Computed properties of HfGe2SiO8 (Cmmm)

The starting structure is that of GeO2 (P4_2/mnm), with 1/4 of the Ge replaced by Si and 1/4 of the Ge replaced by Hf in one ordered arrangement.

How was it computed?
We optimised the atoms and lattice with plane-wave PBEsol in VASP, keeping the symmetry. For comparison we relaxed it with the machine-learned potential MACE-MPA-0.

Computing times, on virtual CPUs of a shared server
Method | k-points | One run
PBEsol (VASP) | 5×5×4 | not given
LAK (VASP) | 5×5×4 | not given
HSE06@PBE (GPAW) | 3×3×2 | 3.3 min on 2 CPUs
MACE-MPA-0 | n/a | under 1 s on 1 CPU
One run is the wall time to compute the 12-atom cell from scratch, at fixed geometry with those k-points, plus any analysis of its bands, orbitals and charges, which differs between methods.

A static permittivity above about 25 can be sensitive to the pseudopotential for Hf. Programs then differ by 10 to 40%, and two that agree can share an error.

Where are the atoms?
The crystal is orthorhombic (Cmmm). Its primitive cell in extended XYZ format, in Å:
12
Lattice="3.1969 -3.1117 0 3.1969 3.1117 0 0 0 5.8798" pbc="T T T"
O 3.197 1.21 4.577
O 5.091 0 0
O 3.197 -1.21 4.577
O 1.302 0 0
O 3.197 1.21 1.302
O 5.236 0 2.94
O 3.197 -1.21 1.302
O 1.158 0 2.94
Si 3.197 0 0
Ge 0 0 4.478
Ge 0 0 1.401
Hf 3.197 0 2.94

Hf has 6 O at 2.04 Å; Si has 6 O at 1.78 to 1.89 Å; Ge has 6 O at 1.90 to 1.93 Å.

What does the calculation predict?
Property | PBEsol | MACE-MPA-0
Formation energy (eV/atom) | −2.420 | −2.433
Mean static permittivity | 28.0 | n/a
Bulk modulus (GPa) | 236 | 223
Mean electronic permittivity | 4.38 | n/a
Shear modulus (GPa) | 133 | 135

What is known of its stability?
At 0 K, PBEsol finds no imaginary vibration at the zone centre.